Crystal record: Pt2Ni2GeSi (P3m1)

The starting structure is that of Ni2Ge (P6_3/mmc), with 1/2 of the Ge replaced by Si and 1/2 of the Ni replaced by Pt in one ordered arrangement.

Method
The geometry is from PBEsol (VASP, 500 eV cutoff) under symmetry constraints. Values from the machine-learned potential SevenNet-l3i5 follow a separate relaxation.

Computing times, on virtual CPUs of a shared server
Method | k-points | One run
PBEsol (VASP) | 10×10×6 | 2.3 min on 1 CPU
SevenNet-l3i5 | n/a | under 1 s on 1 CPU
One run is the wall time to compute the 6-atom cell from scratch, at fixed geometry with those k-points, plus any analysis of its bands, orbitals and charges, which differs between methods.

The density of states is a broadened average over interpolated bands, and can be 20% or more from the value at the Fermi level itself. The properties listed below are for a state with no moment on Ni.

Structure
The crystal is trigonal, P3m1 (No. 156), with a = 3.906 Å, c = 6.225 Å. Its sites are Si 1a (0, 0, 0.795); Ni 1c (2/3, 1/3, 0.718), 1b (1/3, 2/3, 0.496); Ge 1c (2/3, 1/3, 0.349); Pt 1a (0, 0, 0.203), 1b (1/3, 2/3, 0.938).

Stability
At 0 K, SevenNet-l3i5 finds no imaginary vibration in a supercell of 48 atoms.

Properties
Property | Method and value
Formation energy (eV/atom) | PBEsol gives −0.451, SevenNet-l3i5 gives −0.441
Volume per atom (Å³) | PBEsol gives 13.70, SevenNet-l3i5 gives 14.29
Bulk modulus (GPa) | SevenNet-l3i5 gives 159
Density of states at E_F (states/eV per atom) | PBEsol gives 0.41

It has no band gap in PBEsol, and the states at the Fermi level are mainly Ni d and Pt d.